Relaxed structures from a DFT study of La on Be's site in BeO (P63mc)

They can include metastable forms and reference structures, such as a clean host or a free molecule. Learned potentials proposed many of the starting structures, and made any amorphous part.

A periodic cell (Be51LaO52, atomic moments summing to 0.6 μB), relaxed in r2SCAN:
104
Lattice="6.7271 6.991 0 -2.6908 9.3213 0 4.0363 2.3303 8.741" pbc="T T T"
Be 4.003 13.248 0.005
O 1.338 3.88 1.642
O 4.025 3.866 1.65
O -0.001 6.209 1.643
O 2.696 6.222 1.645
O 5.367 6.229 1.641
O 1.336 8.548 1.64
O 4.048 8.543 1.638
O -1.344 8.558 1.635
O -0.011 10.859 1.642
O 2.713 10.877 1.649
O 5.399 10.88 1.64
O 4.025 13.217 1.653
O 6.726 8.524 2.135
Be 2.682 3.098 2.185
Be 1.346 5.444 2.175
Be 4.024 5.428 2.181
Be 0.004 7.761 2.181
Be 2.682 7.774 2.178
Be 1.359 10.092 2.176
Be 4.056 10.098 2.18
Be 2.688 12.429 2.187
Be 5.381 12.438 2.182
Be 4.031 14.77 2.171
Be 5.336 7.743 2.324
Be -1.308 10.062 2.327
Be 6.727 10.13 2.297
O 2.687 3.103 3.837
O 1.346 5.448 3.808
O 4.03 5.434 3.824
O 0.002 7.76 3.825
O 2.678 7.784 3.816
O 1.355 10.095 3.807
O 4.051 10.094 3.821
O 2.685 12.431 3.832
O 5.381 12.437 3.818
O 4.04 14.769 3.809
O 5.322 7.744 3.919
O 8.123 7.726 3.92
O 6.723 10.159 3.911
Be 2.676 6.233 4.334
Be 6.728 8.55 4.349
Be 2.697 10.858 4.335
Be 4.045 13.215 4.339
Be 1.344 3.91 4.377
Be 4.031 3.891 4.376
Be 5.386 6.204 4.371
Be 4.012 8.546 4.395
Be 1.337 8.551 4.366
Be 0.022 10.858 4.374
Be 5.371 10.896 4.39
Be 6.732 13.206 4.358
Be 5.391 15.509 4.395
O 4.037 3.938 6.038
O 5.426 6.231 5.981
O 2.658 6.262 5.956
O 4.03 8.539 6.027
O 1.328 8.564 6.012
O 6.737 8.558 6.016
O 2.699 10.824 5.957
O 5.363 10.887 6.025
O 8.057 10.903 5.988
O 4.069 13.211 5.96
O 6.742 13.21 6.004
O 5.379 15.505 6.027
O 6.721 17.825 5.982
Be 4.034 5.589 6.464
Be 8.055 7.737 6.539
Be 2.664 7.804 6.549
Be 5.401 7.786 6.544
Be 9.34 10.014 6.498
Be 6.712 10.108 6.543
Be 2.777 12.337 6.479
Be 5.409 12.436 6.545
Be 8.089 12.437 6.526
Be 4.033 14.735 6.533
Be 1.34 10.133 6.552
Be 4.043 10.079 6.551
Be 6.732 14.759 6.551
O 4.035 5.94 8.027
O 3.188 12.178 8.04
O 8.936 9.854 8.057
O 6.688 5.38 8.199
O 8.007 7.65 8.201
O 5.437 7.835 8.199
O 2.622 7.869 8.204
O 4.068 10.004 8.198
O 6.617 10.111 8.198
O 5.534 12.437 8.203
O 8.143 12.42 8.195
O 6.73 14.756 8.209
O 8.048 17.128 8.22
La 4.054 3.838 8.652
Be 5.409 6.336 8.717
Be 9.288 8.441 8.712
Be 4.051 8.522 8.728
Be 6.727 8.567 8.726
Be 2.79 10.768 8.709
Be 5.351 10.871 8.725
Be 7.916 10.851 8.718
Be 4.211 13.155 8.721
Be 6.804 13.213 8.74
Be 9.407 13.348 8.719
Be 5.353 15.478 8.737

A periodic cell (Be111LaO112, charge +1), relaxed in r2SCAN:
224
Lattice="-1.3454 11.6517 -4.3705 -9.4179 6.991 4.3705 9.4179 -2.3303 8.741" pbc="T T T"
O -1.344 8.564 -2.721
O -2.688 10.904 -2.724
O 0.003 10.903 -2.724
O -4.007 13.193 -2.723
Be -1.343 10.108 -2.177
Be -2.755 12.39 -1.991
O 0.003 3.571 -0.7
O -1.39 5.55 -0.537
O -2.697 7.803 -0.533
O 0.002 7.804 -0.533
O -4.038 10.099 -0.53
O -1.345 10.117 -0.524
O 1.349 10.102 -0.53
O -5.38 12.425 -0.529
O -6.699 14.734 -0.532
O -2.745 12.395 -0.406
Be -1.387 4.05 -0.021
Be -2.716 6.269 0.008
Be 0.002 6.272 -0.002
Be -4.036 8.555 0.002
Be -1.345 8.563 0.008
Be 1.356 8.558 0.006
Be -5.375 10.877 0.006
Be -6.718 13.198 0.001
Be -1.342 13.203 0.034
Be -8.038 15.484 0.006
Be -9.296 17.745 -0.022
La 0 1.552 0.061
Be -2.7 10.851 0.061
Be 0.011 10.851 0.061
Be -4.059 13.207 0.06
O -1.316 3.871 1.649
O 1.323 3.869 1.649
O -6.676 8.56 1.609
O -8.033 10.911 1.607
O -6.713 13.221 1.65
O -4.015 3.874 1.652
O -5.367 6.207 1.657
O -2.684 6.22 1.66
O 0.004 6.218 1.653
O 2.694 6.215 1.663
O -4.015 8.548 1.651
O -1.337 8.545 1.658
O 1.348 8.545 1.658
O 4.032 8.545 1.659
O -5.37 10.881 1.66
O -2.688 10.861 1.691
O -0.004 10.861 1.69
O 2.671 10.88 1.651
O -9.417 13.22 1.653
O -4.044 13.213 1.689
O -1.343 13.204 1.681
O -8.065 15.536 1.657
O -5.376 15.54 1.653
O 0.003 1.554 2.2
Be -2.678 3.103 2.197
Be 2.686 3.1 2.198
Be -4.018 5.432 2.191
Be 4.028 5.422 2.194
Be -1.339 5.455 2.198
Be 1.347 5.453 2.199
Be -5.334 7.763 2.177
Be -2.674 7.774 2.196
Be 0.005 7.774 2.195
Be 2.684 7.767 2.196
Be -6.714 10.106 2.16
Be -4.031 10.096 2.204
Be -1.345 10.09 2.218
Be 1.337 10.094 2.205
Be 3.996 10.097 2.177
Be -5.381 12.433 2.202
Be -2.689 12.427 2.206
Be 0.003 12.427 2.206
Be -8.054 12.471 2.175
Be -9.414 14.776 2.189
Be -6.714 14.769 2.193
Be -4.043 14.763 2.21
Be -8.055 17.083 2.195
Be 1.416 0.737 2.38
Be 0.003 3.185 2.383
O -7.673 7.539 3.672
O 6.332 9.869 3.671
O 4.046 0.782 3.842
O -2.669 3.097 3.849
O 5.379 3.107 3.841
O -6.651 5.341 3.835
O -4.002 5.421 3.839
O -1.338 5.44 3.845
O 1.347 5.437 3.847
O 4.018 5.405 3.843
O 5.315 7.672 3.833
O -5.26 7.755 3.835
O -2.654 7.768 3.846
O 0.004 7.763 3.845
O 2.669 7.753 3.844
O -6.759 10.08 3.833
O 3.922 10.087 3.835
O -5.383 12.424 3.849
O -8.023 12.542 3.835
O -6.708 14.789 3.843
O -4.043 14.756 3.846
O 2.678 3.093 3.851
O -4.038 10.099 3.851
O -1.351 10.094 3.859
O 1.316 10.094 3.852
O -2.689 12.426 3.853
O 0.003 12.427 3.852
O 1.405 0.743 3.965
O 0.003 3.172 3.969
Be 6.613 8.425 4.348
Be -6.562 8.502 4.349
Be 5.223 10.834 4.349
Be 4.036 -0.772 4.375
Be 2.72 1.553 4.431
Be 5.387 1.558 4.373
Be -4.018 3.874 4.375
Be -1.356 3.909 4.433
Be 1.365 3.905 4.434
Be 4.029 3.868 4.378
Be -5.33 6.188 4.367
Be -2.672 6.218 4.38
Be 0.004 6.216 4.386
Be 2.686 6.206 4.38
Be 5.354 6.163 4.376
Be -3.975 8.547 4.381
Be -1.327 8.543 4.386
Be 1.335 8.541 4.381
Be 3.995 8.52 4.366
Be -5.378 10.874 4.378
Be -2.691 10.876 4.383
Be -0.013 10.875 4.383
Be 2.636 10.874 4.383
Be -8.026 11.041 4.35
Be -4.034 13.198 4.376
Be -1.343 13.199 4.377
Be 1.351 13.2 4.375
Be -6.694 13.256 4.383
Be -2.69 15.515 4.35
Be -5.374 15.551 4.376
O 6.683 -0.759 5.98
O 5.379 1.561 6.028
O 4.039 3.882 6.027
O 6.719 3.906 6.016
O -5.376 6.216 6.02
O -2.684 6.219 6.032
O 0.005 6.214 6.039
O 2.693 6.213 6.032
O 5.379 6.217 6.025
O -6.75 8.529 6.018
O -4.032 8.546 6.028
O -1.337 8.545 6.035
O 1.346 8.543 6.032
O 4.039 8.546 6.018
O -5.397 10.859 6.024
O -2.696 10.872 6.03
O 0 10.875 6.03
O 2.694 10.87 6.03
O -4.047 13.181 6.022
O -1.343 13.195 6.031
O 1.362 13.185 6.021
O -2.699 15.488 5.981
O 2.704 1.56 6.06
O -1.355 3.896 6.064
O 1.363 3.895 6.065
Be 6.721 0.786 6.529
Be 8.058 3.15 6.544
Be -4.059 14.722 6.545
Be -1.342 14.746 6.53
Be 4.039 0.778 6.572
Be 0.004 3.106 6.568
Be 2.705 3.109 6.582
Be 5.382 3.115 6.558
Be -4.029 5.437 6.556
Be -1.341 5.447 6.578
Be 1.349 5.445 6.58
Be 4.039 5.432 6.559
Be 6.723 5.453 6.559
Be -5.363 7.762 6.566
Be -2.685 7.773 6.556
Be 0.004 7.766 6.567
Be 2.693 7.768 6.552
Be 5.369 7.761 6.564
Be -4.037 10.096 6.563
Be -1.345 10.102 6.556
Be 1.342 10.099 6.559
Be 4.027 10.089 6.565
Be -2.692 12.421 6.559
Be 0.007 12.422 6.559
Be 2.704 12.416 6.561
O 4.046 0.775 8.219
O 6.763 0.761 8.202
O 0.003 3.099 8.206
O 2.705 3.104 8.218
O 5.388 3.109 8.213
O -4.037 5.445 8.2
O -1.338 5.446 8.236
O 1.345 5.445 8.237
O 4.046 5.433 8.203
O -2.692 7.777 8.195
O 0.004 7.766 8.229
O 2.703 7.774 8.193
O -1.346 10.109 8.201
O 1.347 10.107 8.202
O -2.69 12.429 8.21
O 0.003 12.429 8.212
O -1.341 14.794 8.202
Be 5.383 1.558 8.745
Be 1.351 3.863 8.722
Be 4.042 3.883 8.744
Be -2.707 6.23 8.719
Be 2.715 6.225 8.719
Be -1.358 8.562 8.715
Be 1.366 8.559 8.715
Be -2.693 10.878 8.738
Be -0.001 10.877 8.738
Be -1.344 13.2 8.741
Be 0.003 6.218 8.764
O -1.377 8.582 10.348
O 1.361 3.836 10.352
O 0.004 6.217 10.503
Be -1.465 5.368 10.826
Be 1.472 5.368 10.827
Be 0.004 7.912 10.825
Be 2.721 3.071 10.917

A periodic cell (Be111LaO112, charge -1), relaxed in r2SCAN:
224
Lattice="-1.3454 11.6517 -4.3705 -9.4179 6.991 4.3705 9.4179 -2.3303 8.741" pbc="T T T"
O -1.349 8.553 -2.709
O -2.71 10.883 -2.697
O 0.021 10.883 -2.697
O -4.04 13.203 -2.707
Be -1.345 10.105 -2.186
Be -2.735 12.403 -2.044
O 0 3.632 -0.721
O -1.403 5.574 -0.539
O -2.709 7.812 -0.532
O 0.001 7.812 -0.532
O -4.05 10.101 -0.527
O -1.347 10.119 -0.525
O 1.357 10.102 -0.527
O -5.384 12.423 -0.532
O -6.694 14.734 -0.54
O -2.743 12.402 -0.436
La 0 1.495 -0.157
Be -1.373 4.048 -0.03
Be -2.724 6.276 0.005
Be 0.002 6.273 -0.011
Be -4.053 8.558 0.005
Be -1.351 8.569 0
Be 1.358 8.56 0.003
Be -5.388 10.875 0.005
Be -2.704 10.86 0.042
Be 0.012 10.861 0.039
Be -6.716 13.205 -0.006
Be -4.056 13.208 0.038
Be -1.346 13.203 0.005
Be -8.04 15.48 -0.001
Be -9.278 17.751 0.01
O -4.02 3.882 1.644
O -1.328 3.888 1.642
O 1.328 3.883 1.641
O 0.004 6.223 1.645
O -6.696 8.566 1.618
O -4.023 8.553 1.647
O 2.675 10.883 1.644
O -8.012 10.97 1.587
O -9.418 13.233 1.648
O -6.704 13.241 1.642
O -5.373 15.551 1.643
O -5.361 6.208 1.652
O -2.688 6.227 1.656
O 2.694 6.219 1.658
O -1.341 8.55 1.651
O 1.344 8.548 1.652
O 4.022 8.545 1.655
O -5.372 10.886 1.654
O -2.691 10.869 1.675
O -0.006 10.866 1.671
O -4.045 13.215 1.669
O -1.344 13.204 1.656
O -8.063 15.535 1.659
O 0.002 1.527 2.089
Be -2.681 3.108 2.183
Be 2.681 3.103 2.185
Be -4.024 5.439 2.183
Be 1.347 5.447 2.186
Be 4.033 5.42 2.183
Be -1.34 5.452 2.185
Be -5.379 7.773 2.176
Be -2.685 7.779 2.187
Be 0.002 7.776 2.184
Be 2.687 7.773 2.187
Be -6.734 10.091 2.152
Be -4.039 10.1 2.194
Be -1.349 10.099 2.202
Be 1.341 10.103 2.192
Be 4.038 10.108 2.176
Be -5.382 12.435 2.191
Be -2.689 12.435 2.197
Be -0.001 12.433 2.196
Be -8.046 12.491 2.172
Be -9.419 14.78 2.185
Be -6.709 14.779 2.188
Be -4.04 14.766 2.19
Be -8.051 17.085 2.197
Be 1.393 0.749 2.328
Be 0 3.134 2.302
O -7.547 7.515 3.737
O 6.207 9.848 3.74
O 4.05 0.781 3.839
O -2.674 3.104 3.84
O 2.68 3.095 3.842
O 5.376 3.106 3.834
O -6.638 5.322 3.835
O -3.995 5.424 3.832
O -1.335 5.442 3.833
O 1.342 5.436 3.834
O 4.01 5.399 3.835
O 5.298 7.648 3.834
O -5.214 7.762 3.836
O -2.642 7.773 3.835
O 0.004 7.769 3.832
O 2.664 7.751 3.833
O -6.754 10.09 3.829
O -4.038 10.106 3.84
O -1.355 10.104 3.842
O 1.301 10.098 3.834
O 3.875 10.094 3.833
O -5.385 12.431 3.837
O -2.699 12.43 3.831
O 0.007 12.43 3.83
O -8.015 12.56 3.832
O -6.705 14.799 3.838
O -4.052 14.756 3.816
O 1.396 0.751 3.935
O 0.001 3.156 3.921
Be -8.044 11.035 4.341
Be -2.691 15.512 4.344
Be 4.048 -0.77 4.376
Be 2.714 1.552 4.41
Be 5.392 1.558 4.371
Be -4.02 3.879 4.366
Be -1.349 3.902 4.405
Be 1.355 3.897 4.405
Be 4.027 3.868 4.37
Be -5.331 6.195 4.357
Be -2.668 6.221 4.368
Be 0.005 6.219 4.372
Be 2.683 6.204 4.369
Be 5.352 6.155 4.371
Be 6.59 8.43 4.379
Be -6.53 8.507 4.367
Be 1.338 8.548 4.366
Be 3.996 8.527 4.355
Be -3.959 8.555 4.377
Be -1.327 8.555 4.37
Be 5.189 10.842 4.365
Be -5.386 10.879 4.365
Be -2.697 10.89 4.377
Be -0.02 10.887 4.376
Be 2.617 10.882 4.373
Be -4.033 13.203 4.369
Be -1.345 13.21 4.421
Be -6.692 13.263 4.378
Be -5.366 15.557 4.376
O -2.768 15.447 5.935
O 6.701 -0.752 5.989
O 2.701 1.559 6.04
O 5.376 1.566 6.021
O -1.351 3.897 6.039
O 1.353 3.893 6.038
O 4.034 3.885 6.018
O 6.705 3.92 6.011
O -5.369 6.217 6.019
O -2.681 6.223 6.016
O 0.004 6.221 6.017
O 2.691 6.215 6.018
O 5.367 6.214 6.028
O -6.722 8.54 6.034
O -4.023 8.546 6.027
O 1.352 8.548 6.008
O 4.033 8.545 6.014
O -1.341 8.552 6.011
O -5.4 10.86 6.015
O -2.71 10.856 6.017
O 0.007 10.858 6.016
O 2.687 10.873 6.021
O -1.347 13.1 5.997
O -4.059 13.171 6.009
O 1.369 13.171 6.008
Be 6.736 0.773 6.521
Be 8.046 3.171 6.541
Be 0.003 7.785 6.539
Be 2.688 7.768 6.547
Be -1.349 10.114 6.539
Be 1.339 10.106 6.548
Be -2.665 12.44 6.539
Be -0.028 12.442 6.538
Be 2.698 12.418 6.55
Be -4.059 14.715 6.538
Be 4.042 0.779 6.561
Be 0.001 3.103 6.562
Be 2.699 3.109 6.562
Be 5.38 3.116 6.552
Be -4.021 5.446 6.556
Be -1.338 5.45 6.571
Be 1.345 5.446 6.57
Be 4.029 5.434 6.561
Be 6.716 5.459 6.556
Be -5.36 7.766 6.564
Be -2.68 7.774 6.553
Be 5.362 7.762 6.567
Be -4.038 10.098 6.554
Be 4.02 10.092 6.56
Be -1.344 15.3 6.749
O 4.038 0.782 8.207
O 6.755 0.775 8.2
O 0 3.101 8.186
O 2.708 3.104 8.187
O 5.381 3.118 8.206
O -4.028 5.449 8.199
O 1.337 5.449 8.208
O 4.034 5.436 8.203
O -1.333 5.451 8.208
O -2.688 7.781 8.188
O 0.004 7.822 8.163
O 2.694 7.776 8.185
O -1.351 10.126 8.184
O 1.35 10.124 8.189
O -2.699 12.423 8.207
O 0.008 12.426 8.21
O -1.344 14.758 8.299
Be 2.689 1.556 8.738
Be 5.384 1.562 8.732
Be 1.348 3.859 8.714
Be 4.031 3.886 8.743
Be 0.002 6.281 8.739
Be -1.36 8.582 8.701
Be 1.365 8.579 8.702
Be -2.697 10.888 8.729
Be -0.003 10.888 8.726
Be -1.346 13.198 8.726
Be -2.679 6.225 8.752
Be 2.684 6.218 8.751
O 1.428 3.795 10.306
O 0.001 6.465 10.331
O -1.402 8.643 10.329
Be 0.001 7.99 10.79
Be 2.718 3.061 10.908
Be -1.251 5.272 10.916
Be 1.255 5.271 10.916

A periodic cell (Be111LaO112, charge -3), relaxed in r2SCAN:
224
Lattice="-1.3454 11.6517 -4.3705 -9.4179 6.991 4.3705 9.4179 -2.3303 8.741" pbc="T T T"
O -1.352 8.564 -2.73
O -2.7 10.872 -2.722
O 0.006 10.868 -2.721
O -4.042 13.187 -2.711
Be -1.35 10.113 -2.197
Be -2.702 12.43 -2.109
O -0.001 3.818 -0.482
O -1.444 5.622 -0.528
O -2.711 7.829 -0.54
O -0.002 7.82 -0.532
O -4.041 10.1 -0.548
O -1.348 10.117 -0.536
O 1.344 10.105 -0.538
O -5.387 12.428 -0.545
O -2.732 12.405 -0.466
O -6.692 14.718 -0.541
La 0.002 1.585 -0.32
Be -2.749 6.295 0.002
Be -0.001 6.257 -0.018
Be -4.051 8.57 -0.003
Be -1.353 8.571 -0.006
Be 1.354 8.564 -0.005
Be -2.709 10.867 0.027
Be 0.002 10.869 0.02
Be -6.715 13.185 0.001
Be -4.054 13.197 0.028
Be -8.031 15.46 0.006
Be -5.366 15.522 -0.008
Be -9.296 17.732 -0.024
Be -1.403 4.091 0.057
Be -5.387 10.877 0.053
O -4.028 3.873 1.645
O -5.357 6.194 1.649
O -6.655 8.512 1.554
O -1.338 8.55 1.648
O 1.341 8.548 1.649
O -4.011 8.554 1.64
O -5.261 10.949 1.613
O 2.661 10.875 1.635
O -8.046 11.042 1.597
O -6.692 13.257 1.639
O -5.372 15.554 1.638
O -1.36 3.924 1.708
O 1.359 3.918 1.711
O -2.698 6.239 1.664
O 0.001 6.229 1.654
O 2.699 6.226 1.667
O 4.016 8.535 1.653
O -2.66 10.867 1.665
O -0.005 10.862 1.663
O -4.024 13.237 1.662
O -1.349 13.202 1.653
O -9.421 13.268 1.657
O -8.061 15.536 1.66
O -0.001 1.597 2.054
Be -2.688 3.1 2.182
Be 2.688 3.091 2.185
Be -4.026 5.429 2.176
Be 4.022 5.399 2.181
Be -1.351 5.468 2.207
Be 1.35 5.462 2.21
Be -5.361 7.779 2.165
Be -2.688 7.788 2.186
Be 0.001 7.776 2.182
Be 2.686 7.774 2.188
Be -4.066 10.123 2.171
Be -1.346 10.098 2.194
Be 1.341 10.104 2.187
Be 4.018 10.114 2.169
Be -5.376 12.4 2.171
Be -2.695 12.429 2.176
Be -0.006 12.429 2.182
Be -8.034 12.502 2.186
Be -9.42 14.788 2.186
Be -6.704 14.778 2.187
Be -4.037 14.764 2.192
Be -8.065 17.092 2.183
Be 1.353 0.776 2.261
Be -0.002 3.157 2.295
Be -7.401 9.768 2.365
O -7.565 7.419 3.68
O 6.222 9.75 3.681
O 4.038 0.77 3.824
O -2.68 3.099 3.841
O 2.683 3.084 3.845
O 5.38 3.113 3.821
O -6.626 5.281 3.839
O -3.999 5.419 3.829
O 4.003 5.384 3.832
O 5.279 7.61 3.837
O -5.233 7.76 3.829
O -2.649 7.779 3.836
O 0 7.77 3.835
O 2.657 7.757 3.835
O -4.032 10.101 3.837
O -1.352 10.096 3.843
O 1.304 10.093 3.837
O 3.89 10.089 3.828
O -5.379 12.429 3.837
O -2.69 12.424 3.832
O -0.003 12.42 3.834
O -7.977 12.612 3.844
O -4.056 14.746 3.823
O -6.7 14.815 3.837
O 1.377 0.751 3.903
O 0 3.164 3.925
O 1.342 5.448 3.853
O -1.341 5.457 3.85
O -6.772 10.078 3.897
Be -5.346 6.189 4.346
Be 6.603 8.411 4.348
Be -5.405 10.857 4.33
Be 4.037 -0.768 4.367
Be 2.706 1.538 4.399
Be -0.004 1.555 4.355
Be 5.389 1.555 4.421
Be -1.353 3.898 4.396
Be 1.356 3.89 4.398
Be 4.027 3.853 4.377
Be 5.343 6.136 4.372
Be -2.682 6.227 4.368
Be 0.002 6.223 4.385
Be 2.688 6.208 4.371
Be -6.595 8.47 4.36
Be -1.329 8.547 4.381
Be 1.332 8.543 4.378
Be 4.003 8.522 4.353
Be -3.979 8.556 4.371
Be 5.25 10.801 4.361
Be -2.702 10.876 4.365
Be -0.017 10.875 4.372
Be 2.635 10.877 4.368
Be -8.016 11.08 4.43
Be -4.041 13.191 4.363
Be -1.346 13.2 4.368
Be 1.357 13.194 4.362
Be -6.67 13.28 4.376
Be -2.697 15.513 4.379
Be -5.366 15.561 4.373
O 2.664 1.55 6.033
O 5.262 1.627 5.98
O -1.354 3.892 6.024
O 1.353 3.881 6.024
O 4.014 3.905 6.016
O 6.693 3.938 6.003
O -5.38 6.214 6.004
O -2.698 6.228 6.003
O 0.002 6.214 6.019
O 2.697 6.223 6.006
O 5.369 6.214 6.017
O -6.724 8.522 6.028
O -4.026 8.545 6.021
O -1.335 8.538 6.026
O 1.339 8.538 6.024
O 4.032 8.542 6.007
O -5.393 10.85 6.013
O -2.693 10.855 6.012
O -0.002 10.858 6.014
O 2.686 10.855 6.018
O -4.068 13.135 6.008
O -1.345 13.145 6.014
O 1.379 13.135 6.008
O -2.767 15.337 5.976
Be 4.065 0.798 6.537
Be 5.373 3.08 6.536
Be -4.036 5.446 6.543
Be -1.359 5.437 6.546
Be 1.362 5.43 6.546
Be 6.709 5.46 6.549
Be -2.699 12.407 6.543
Be 0.009 12.409 6.547
Be 2.711 12.398 6.548
Be -1.345 14.738 6.504
Be -0.001 3.105 6.55
Be 2.699 3.099 6.558
Be 8.032 3.18 6.555
Be 4.034 5.433 6.552
Be -5.372 7.762 6.561
Be -2.688 7.776 6.566
Be 0.002 7.752 6.595
Be 2.691 7.77 6.561
Be 5.369 7.768 6.558
Be -4.042 10.091 6.555
Be -1.345 10.093 6.556
Be 1.341 10.091 6.559
Be 4.03 10.083 6.563
Be -4.074 14.688 6.553
Be 7.401 0.449 6.737
O -1.396 5.411 8.14
O 1.396 5.406 8.14
O 4.035 0.768 8.201
O -0.001 3.091 8.185
O 2.711 3.084 8.19
O 5.377 3.113 8.207
O -4.054 5.445 8.176
O 4.056 5.429 8.184
O 0.001 7.732 8.235
O -2.69 7.78 8.189
O 2.694 7.775 8.188
O -1.342 10.112 8.185
O 1.339 10.111 8.188
O -2.694 12.416 8.194
O 0.004 12.417 8.202
O -1.346 14.758 8.19
O 6.771 0.758 8.269
Be 5.402 1.538 8.696
Be 1.355 3.856 8.747
Be 4.035 3.876 8.735
Be 0.001 6.094 8.736
Be -2.707 6.229 8.707
Be 2.71 6.22 8.707
Be -2.694 10.868 8.736
Be -0.003 10.871 8.748
Be -1.347 13.2 8.723
Be 1.349 8.55 8.76
Be -1.347 8.552 8.76
O 0.001 5.567 10.161
O 1.424 3.684 10.345
O -2.763 6.184 10.295
O -1.371 8.712 10.337
Be -1.428 5.403 10.827
Be 1.429 5.4 10.826
Be 2.731 3.035 10.922
Be 0.001 7.997 11.058
